V2FeCu5 (P-4m2)

This crystal was modelled from VNi3 (I4/mmm) by replacing 83.3% of the Ni by Cu in an ordered pattern, then replacing Ni by Fe.

We optimised the atoms and lattice with plane-wave PBEsol in VASP, keeping the symmetry.

Computing times, on virtual CPUs of a shared Intel Xeon server
Method | k-points | One run
PBEsol (VASP) | 10×10×7 | 3.9 min on 6 CPUs
One run is the wall time to compute the 8-atom cell from scratch, at fixed geometry with those k-points, plus any analysis of its bands, orbitals and charges, which differs between methods.

Optical values are for the mean permittivity over polarisations, from direct transitions, broadened by 0.1 eV or more, and lack excitons, local fields and phonons. They have a k-mesh of their own (18×18×14), which can leave them a few per cent off. Free electrons have Gaussian fillings of 0.2 eV here, and an assumed damping of 0.1 eV. In tests on known metals, the reflectance of orange or red light was typically 5 points off, but up to 30 in coloured ones such as copper and gold. In tests on known crystals, the index and extinction at 193 nm were typically 0.1 off, and at times 0.6. The density of states is a broadened average over interpolated bands, and can be 20% or more from the value at the Fermi level itself. Bulk V2FeCu5 was computed with parallel spins. At its relaxed geometry under PBEsol, one antiparallel start ends within 15 meV per magnetic atom, so the true order is left open.

The crystal is tetragonal, P-4m2 (No. 115), with a = 3.994 Å, c = 5.860 Å. Its sites are V 2g (0, 1/2, 0.262); Cu 2g (1/2, 0, 0.248), 1c (1/2, 1/2, 1/2), 1a (0, 0, 0), 1b (1/2, 1/2, 0); Fe 1d (0, 0, 1/2).

Formation energy (eV/atom): PBEsol gives 0.145
Spin moment per atom (μB): PBEsol gives 0.09
Volume per atom (Å³): PBEsol gives 11.68
Reflectance at 589 nm (%): PBEsol gives 59.5
Refractive index at 589 nm: PBEsol gives 3.63
Extinction coefficient at 193 nm: PBEsol gives 1.35
Density of states at E_F (states/eV per atom): PBEsol gives 0.81

It has no band gap in PBEsol, and the states at the Fermi level are mainly V d and Cu d. The machine-learned potential SevenNet-l3i5 has no result, as it relaxes the crystal to another structure.

In PBEsol it is unstable against its elements.